Relaxed structures: Ge2S3Se

In Ge2S3Se, every Ge atom was replaced by Zr or Hf. Each began in the structure of Ge2S3Se, and the atoms and the lattice relaxed within its symmetry.

Ge2S3Se (Cm), relaxed in r2SCAN+D3(BJ) (our DFT code):
{"group": "Cm", "cell": {"a": 10.768, "b": 5.921, "c": 6.032, "beta": 123.17}, "sites": [["Ge", "4b", 0, 0.248, 0.9993], ["S", "2a", 0.1248, 0, 0.9145], ["S", "2a", 0.3695, 0.5, 0.0704], ["S", "2a", 0.3773, 0, 0.6738], ["Se", "2a", 0.1323, 0.5, 0.3568]]}

Ge2S3Se (Cm), relaxed in vdW-DF-C09 (SIESTA):
{"group": "Cm", "cell": {"a": 10.41, "b": 5.966, "c": 5.727, "beta": 122.94}, "sites": [["Ge", "4b", 0.4999, 0.2519, 0.0019], ["S", "2a", 0.1305, 0.5, 0.3541], ["S", "2a", 0.1328, 0, 0.9095], ["S", "2a", 0.3711, 0.5, 0.1035], ["Se", "2a", 0.3618, 0, 0.615]]}

Zr2S3Se (Cm), unstable to distortion according to a learned potential, relaxed in r2SCAN+D3(BJ) (our DFT code):
{"group": "Cm", "cell": {"a": 7.716, "b": 6.218, "c": 5.928, "beta": 126.41}, "sites": [["S", "2a", 0.1285, 0.5, 0.4633], ["S", "2a", 0.1657, 0, 0.8279], ["S", "2a", 0.3328, 0.5, 0.1666], ["Se", "2a", 0.3637, 0, 0.5156], ["Zr", "4b", 0.0027, 0.2579, 0.0062]]}

Zr2S3Se (Cm), unstable to distortion according to a learned potential, relaxed in rVV10 (our DFT code):
{"group": "Cm", "cell": {"a": 7.979, "b": 6.259, "c": 6.106, "beta": 129.55}, "sites": [["S", "2a", 0.144, 0.5, 0.4842], ["S", "2a", 0.166, 0, 0.8313], ["S", "2a", 0.3312, 0.5, 0.1626], ["Se", "2a", 0.3562, 0, 0.5035], ["Zr", "4b", 0.4994, 0.2484, 0.0022]]}

Hf2S3Se (Cm), unstable to distortion according to a learned potential, relaxed in r2SCAN+D3(BJ) (our DFT code):
{"group": "Cm", "cell": {"a": 10.193, "b": 6.677, "c": 6.853, "beta": 130.81}, "sites": [["Hf", "4b", 0.0042, 0.2481, 0.0079], ["S", "2a", 0.1497, 0.5, 0.3399], ["S", "2a", 0.1526, 0, 0.9592], ["S", "2a", 0.3431, 0.5, 0.0308], ["Se", "2a", 0.3422, 0, 0.6402]]}

Hf2S3Se (Cm), unstable to distortion according to a learned potential, relaxed in rVV10 (our DFT code):
{"group": "Cm", "cell": {"a": 10.064, "b": 6.718, "c": 6.487, "beta": 128.53}, "sites": [["Hf", "4b", 0.0052, 0.2482, 0.01], ["S", "2a", 0.1401, 0.5, 0.3547], ["S", "2a", 0.1442, 0, 0.9282], ["S", "2a", 0.3493, 0.5, 0.0575], ["Se", "2a", 0.3521, 0, 0.6255]]}

Hf2S3Se (Cm), unstable to distortion according to a learned potential, relaxed in vdW-DF-C09 (SIESTA) (doubtful: it relaxed to a cell whose proportions differ from the given one's by over 8%):
{"group": "Cm", "cell": {"a": 8.953, "b": 6.515, "c": 5.881, "beta": 129.89}, "sites": [["Hf", "4b", 0.0073, 0.2472, 0.0145], ["S", "2a", 0.1335, 0, 0.8609], ["S", "2a", 0.1367, 0.5, 0.4035], ["S", "2a", 0.3535, 0.5, 0.1189], ["Se", "2a", 0.3578, 0, 0.5737]]}
